Relaxed structures: FeNbTe4

Biaxial strain was applied to FeNbTe4 in the (001) plane. Positive strain is tensile. Indices refer to the conventional cell of the ordered crystal (Pm). The atoms and the rest of the lattice relaxed, so that the only stress is the imposed one.

FeNbTe4 (Pm), -3% biaxial strain in the (001) plane, relaxed in rev-vdW-DF2 (VASP):
{"group": "Pm", "cell": {"a": 6.046, "b": 3.529, "c": 13.36, "beta": 90.36}, "sites": [["Fe", "1a", 0.6327, 0, 0.4964], ["Fe", "1b", 0.0259, 0.5, 0.4927], ["Nb", "1a", 0.9224, 0, 0.9892], ["Nb", "1b", 0.4191, 0.5, 0.9909], ["Te", "1a", 0.2455, 0, 0.592], ["Te", "1a", 0.2581, 0, 0.1346], ["Te", "1a", 0.5816, 0, 0.8487], ["Te", "1a", 0.9168, 0, 0.3658], ["Te", "1b", 0.0866, 0.5, 0.8454], ["Te", "1b", 0.4136, 0.5, 0.398], ["Te", "1b", 0.7413, 0.5, 0.6236], ["Te", "1b", 0.7564, 0.5, 0.1321]]}

FeNbTe4 (Pm), -1.5% biaxial strain in the (001) plane, relaxed in rev-vdW-DF2 (VASP):
{"group": "Pm", "cell": {"a": 6.139, "b": 3.584, "c": 13.161, "beta": 90.29}, "sites": [["Fe", "1a", 0.6063, 0, 0.4946], ["Fe", "1b", 0.9987, 0.5, 0.4896], ["Nb", "1a", 0.9933, 0, 0.9892], ["Nb", "1b", 0.4009, 0.5, 0.9957], ["Te", "1a", 0.2167, 0, 0.5883], ["Te", "1a", 0.2927, 0, 0.1501], ["Te", "1a", 0.6146, 0, 0.864], ["Te", "1a", 0.8876, 0, 0.3621], ["Te", "1b", 0.1062, 0.5, 0.8348], ["Te", "1b", 0.3888, 0.5, 0.3976], ["Te", "1b", 0.7152, 0.5, 0.6223], ["Te", "1b", 0.7792, 0.5, 0.1212]]}

FeNbTe4 (Pm), +1.5% biaxial strain in the (001) plane, relaxed in rev-vdW-DF2 (VASP):
{"group": "Pm", "cell": {"a": 6.326, "b": 3.693, "c": 12.768, "beta": 90.2}, "sites": [["Fe", "1a", 0.5944, 0, 0.5062], ["Fe", "1b", 0.9938, 0.5, 0.5111], ["Nb", "1a", 0.009, 0, 0.0105], ["Nb", "1b", 0.4021, 0.5, 0.0032], ["Te", "1a", 0.205, 0, 0.4125], ["Te", "1a", 0.2973, 0, 0.8468], ["Te", "1a", 0.6269, 0, 0.1301], ["Te", "1a", 0.8807, 0, 0.6392], ["Te", "1b", 0.1168, 0.5, 0.1672], ["Te", "1b", 0.384, 0.5, 0.6032], ["Te", "1b", 0.7055, 0.5, 0.378], ["Te", "1b", 0.7846, 0.5, 0.8825]]}

FeNbTe4 (Pm), +3% biaxial strain in the (001) plane, relaxed in rev-vdW-DF2 (VASP):
{"group": "Pm", "cell": {"a": 6.425, "b": 3.747, "c": 12.624, "beta": 94.0}, "sites": [["Fe", "1a", 0.5477, 0, 0.5047], ["Fe", "1b", 0.9519, 0.5, 0.5104], ["Nb", "1a", 0.0589, 0, 0.0118], ["Nb", "1b", 0.4416, 0.5, 0.0033], ["Te", "1a", 0.1468, 0, 0.4132], ["Te", "1a", 0.3192, 0, 0.846], ["Te", "1a", 0.6887, 0, 0.1277], ["Te", "1a", 0.8517, 0, 0.6387], ["Te", "1b", 0.1812, 0.5, 0.1691], ["Te", "1b", 0.3528, 0.5, 0.6019], ["Te", "1b", 0.6479, 0.5, 0.3764], ["Te", "1b", 0.8117, 0.5, 0.8874]]}

FeNbTe4 (Pm), +3% biaxial strain in the (001) plane, other dimensions held, relaxed in rev-vdW-DF2 (VASP):
{"group": "Pm", "cell": {"a": 6.419, "b": 3.747, "c": 12.957, "beta": 90.15}, "sites": [["Fe", "1a", 0.5722, 0, 0.4937], ["Fe", "1b", 0.9746, 0.5, 0.4897], ["Nb", "1a", 0.0338, 0, 0.9888], ["Nb", "1b", 0.4193, 0.5, 0.9973], ["Te", "1a", 0.1839, 0, 0.5851], ["Te", "1a", 0.3184, 0, 0.151], ["Te", "1a", 0.647, 0, 0.8756], ["Te", "1a", 0.8585, 0, 0.3639], ["Te", "1b", 0.1354, 0.5, 0.835], ["Te", "1b", 0.363, 0.5, 0.3992], ["Te", "1b", 0.6875, 0.5, 0.6194], ["Te", "1b", 0.8064, 0.5, 0.111]]}
